Relaxed structures: C13H10N4O5

In C13H10N4O5, every O atom was replaced by S or Se. Each began in the structure of C13H10N4O5, and the atoms and the lattice relaxed within its symmetry.

C13H10N4S5 (C2), relaxed in r2SCAN+D3(BJ) (our DFT code):
{"group": "C2", "cell": {"a": 21.203, "b": 5.629, "c": 6.635, "beta": 99.53}, "sites": [["C", "2a", 0, 0.1316, 0], ["C", "4c", 0.0876, 0.2288, 0.4164], ["C", "4c", 0.0923, 0.0426, 0.2817], ["C", "4c", 0.1339, 0.2502, 0.5913], ["C", "4c", 0.1425, 0.8789, 0.322], ["C", "4c", 0.183, 0.0842, 0.6349], ["C", "4c", 0.187, 0.9003, 0.4988], ["H", "4c", 0.0486, 0.3539, 0.3882], ["H", "4c", 0.053, 0.8347, 0.0441], ["H", "4c", 0.1461, 0.7362, 0.2145], ["H", "4c", 0.2172, 0.1011, 0.7739], ["H", "4c", 0.2251, 0.7714, 0.533], ["N", "4c", 0.0468, 0.9956, 0.1082], ["N", "4c", 0.131, 0.4466, 0.7311], ["S", "2a", 0, 0.4302, 0], ["S", "4c", 0.0678, 0.6189, 0.6967], ["S", "4c", 0.1913, 0.4896, 0.9227]]}

C13H10N4S5 (C2), relaxed in rVV10 (our DFT code):
{"group": "C2", "cell": {"a": 21.123, "b": 5.664, "c": 6.652, "beta": 99.69}, "sites": [["C", "2a", 0, 0.1304, 0], ["C", "4c", 0.0889, 0.2282, 0.4164], ["C", "4c", 0.0938, 0.0413, 0.2819], ["C", "4c", 0.1353, 0.2508, 0.5932], ["C", "4c", 0.1446, 0.878, 0.3244], ["C", "4c", 0.1848, 0.0846, 0.6386], ["C", "4c", 0.1892, 0.9001, 0.5031], ["H", "4c", 0.0495, 0.3534, 0.3864], ["H", "4c", 0.0547, 0.8342, 0.0403], ["H", "4c", 0.1485, 0.7348, 0.2172], ["H", "4c", 0.2191, 0.102, 0.7789], ["H", "4c", 0.2276, 0.7712, 0.5391], ["N", "4c", 0.048, 0.994, 0.107], ["N", "4c", 0.1322, 0.4476, 0.7323], ["S", "2a", 0, 0.4295, 0], ["S", "4c", 0.0686, 0.6257, 0.692], ["S", "4c", 0.1921, 0.4881, 0.9307]]}

C13H10N4Se5 (C2), relaxed in HSE06+D3 (VASP) (doubtful: the cells may differ in a second way, such as a distortion that only some of them made, so their differences needn't come from the stated change):
{"group": "C2", "cell": {"a": 18.86, "b": 6.088, "c": 7.602, "beta": 108.17}, "sites": [["C", "2a", 0, 0.0853, 0], ["C", "4c", 0.0775, 0.2036, 0.4157], ["C", "4c", 0.0954, 0.0364, 0.3122], ["C", "4c", 0.124, 0.2486, 0.5952], ["C", "4c", 0.1585, 0.9076, 0.3853], ["C", "4c", 0.1866, 0.1134, 0.6698], ["C", "4c", 0.2028, 0.9462, 0.5657], ["H", "4c", 0.0267, 0.2954, 0.3589], ["H", "4c", 0.0556, 0.813, 0.1055], ["H", "4c", 0.172, 0.778, 0.3036], ["H", "4c", 0.2223, 0.1415, 0.8101], ["H", "4c", 0.2486, 0.3435, 0.3748], ["N", "4c", 0.0481, 0.9724, 0.1347], ["N", "4c", 0.1107, 0.419, 0.7024], ["Se", "2a", 0, 0.3946, 0], ["Se", "4c", 0.0421, 0.6558, 0.644], ["Se", "4c", 0.1355, 0.3995, 0.959]]}
